Relaxed structures: NbWSi4

Films of NbWSi4 with (100) faces were cut to different thicknesses. Each has the bulk's composition, and bare surfaces. Indices refer to the conventional cell of the ordered crystal (C2/m). On the tetragonal axes of the simpler crystal in which Nb and W aren't told apart, (100) is of the type {001}. The in-plane lattice was held at the bulk's, and all atoms relaxed.

NbWSi4 (C2/m), relaxed in PBEsol (VASP):
{"group": "C2/m", "cell": {"a": 8.614, "b": 3.228, "c": 6.465, "beta": 111.95}, "sites": [["Nb", "2c", 0, 0, 0.5], ["Si", "4i", 0.1663, 0.5, 0.3292], ["Si", "4i", 0.1665, 0.5, 0.8361], ["W", "2a", 0, 0, 0]]}

The (100) surface of NbWSi4 (C2/m), 4.0 Å film, relaxed in PBEsol (VASP):
6
Lattice="3.2276 0 0 0 6.465 0 0 0 15.6626" pbc="T T F"
Si 0 3.34 6.596
Si 0 6.371 6.596
Nb 1.614 1.623 7.831
W 1.614 4.855 7.831
Si 0 3.34 9.066
Si 0 6.371 9.066

The (100) surface of NbWSi4 (C2/m), 8.0 Å film, relaxed in PBEsol (VASP):
12
Lattice="3.2276 0 0 0 6.465 0 0 0 19.661" pbc="T T F"
Si 0 3.406 6.638
Si 0 6.322 6.662
Nb 1.614 1.622 7.75
W 1.614 4.863 7.946
Si 0 0.023 9.204
Si 0 3.235 9.167
Si 1.614 1.613 10.457
Si 1.614 4.866 10.493
W 0 3.238 11.715
Nb 0 0.013 11.911
Si 1.614 1.778 12.999
Si 1.614 4.695 13.023

The (100) surface of NbWSi4 (C2/m), 12.0 Å film, relaxed in PBEsol (VASP):
18
Lattice="3.2276 0 0 0 6.465 0 0 0 23.6593" pbc="T T F"
Si 0 3.418 6.639
Si 0 6.311 6.666
Nb 1.614 1.637 7.732
W 1.614 4.852 7.959
Si 0 0.025 9.183
Si 0 3.229 9.186
Si 1.614 1.648 10.485
Si 1.614 4.838 10.522
Nb 0 0.013 11.83
W 0 3.246 11.83
Si 1.614 1.653 13.137
Si 1.614 4.843 13.174
Si 0 0.001 14.476
Si 0 3.262 14.473
W 1.614 1.64 15.7
Nb 1.614 4.854 15.927
Si 0 0.18 16.994
Si 0 3.073 17.02

The (100) surface of NbWSi4 (C2/m), 16.0 Å film, relaxed in PBEsol (VASP):
24
Lattice="3.2276 0 0 0 6.465 0 0 0 27.6577" pbc="T T F"
Si 0 3.416 6.642
Si 0 6.315 6.67
Nb 1.614 1.638 7.737
W 1.614 4.851 7.959
Si 0 0.024 9.19
Si 0 3.231 9.193
Si 1.614 1.647 10.489
Si 1.614 4.837 10.529
Nb 0 0.024 11.829
W 0 3.235 11.831
Si 1.614 1.648 13.162
Si 1.614 4.837 13.156
Si 0 0.045 14.502
Si 0 3.234 14.496
W 1.614 1.646 15.827
Nb 1.614 4.858 15.829
Si 0 0.044 17.128
Si 0 3.235 17.169
Si 1.614 1.65 18.464
Si 1.614 4.858 18.468
W 0 0.03 19.699
Nb 0 3.244 19.921
Si 1.614 1.465 21.016
Si 1.614 5.032 20.988
